Relaxed structures: LiAg2Ge

In LiAg2Ge, every Ge atom was replaced by Al, In or Sn. Each began in the structure of LiAg2Ge, and the atoms and the lattice relaxed within its symmetry.

LiAg2Ge (Fm-3m), relaxed in PBEsol (VASP):
{"group": "Fm-3m", "cell": {"a": 6.3}, "sites": [["Ag", "8c", 0.25, 0.25, 0.25], ["Ge", "4a", 0, 0, 0], ["Li", "4b", 0, 0, 0.5]]}

LiAg2Ge (Fm-3m), relaxed in LDA (SIESTA):
{"group": "Fm-3m", "cell": {"a": 6.246}, "sites": [["Ag", "8c", 0.25, 0.25, 0.25], ["Ge", "4a", 0, 0, 0], ["Li", "4b", 0, 0, 0.5]]}

LiAg2Al (Fm-3m), relaxed in PBE (GPAW):
{"group": "Fm-3m", "cell": {"a": 6.349}, "sites": [["Ag", "8c", 0.25, 0.25, 0.25], ["Al", "4a", 0, 0, 0], ["Li", "4b", 0, 0, 0.5]]}

LiAg2Sn (Fm-3m), relaxed in LDA (SIESTA):
{"group": "Fm-3m", "cell": {"a": 6.481}, "sites": [["Ag", "8c", 0.25, 0.25, 0.25], ["Li", "4b", 0, 0, 0.5], ["Sn", "4a", 0, 0, 0]]}

LiAg2In (Fm-3m), held on the lattice of LiAg2Ge, relaxed in PBEsol (VASP):
{"group": "Fm-3m", "cell": {"a": 6.3}, "sites": [["Ag", "8c", 0.25, 0.25, 0.25], ["In", "4a", 0, 0, 0], ["Li", "4b", 0, 0, 0.5]]}

LiAg2In (Fm-3m), held on the lattice of LiAg2Ge, relaxed in PBE (GPAW):
{"group": "Fm-3m", "cell": {"a": 6.434}, "sites": [["Ag", "8c", 0.25, 0.25, 0.25], ["In", "4a", 0, 0, 0], ["Li", "4b", 0, 0, 0.5]]}

LiAg2In (Fm-3m), held on the lattice of LiAg2Ge, relaxed in r2SCAN (VASP):
{"group": "Fm-3m", "cell": {"a": 6.359}, "sites": [["Ag", "8c", 0.25, 0.25, 0.25], ["In", "4a", 0, 0, 0], ["Li", "4b", 0, 0, 0.5]]}

LiAg2In (Fm-3m), held on the lattice of LiAg2Ge, relaxed in LDA (SIESTA):
{"group": "Fm-3m", "cell": {"a": 6.246}, "sites": [["Ag", "8c", 0.25, 0.25, 0.25], ["In", "4a", 0, 0, 0], ["Li", "4b", 0, 0, 0.5]]}
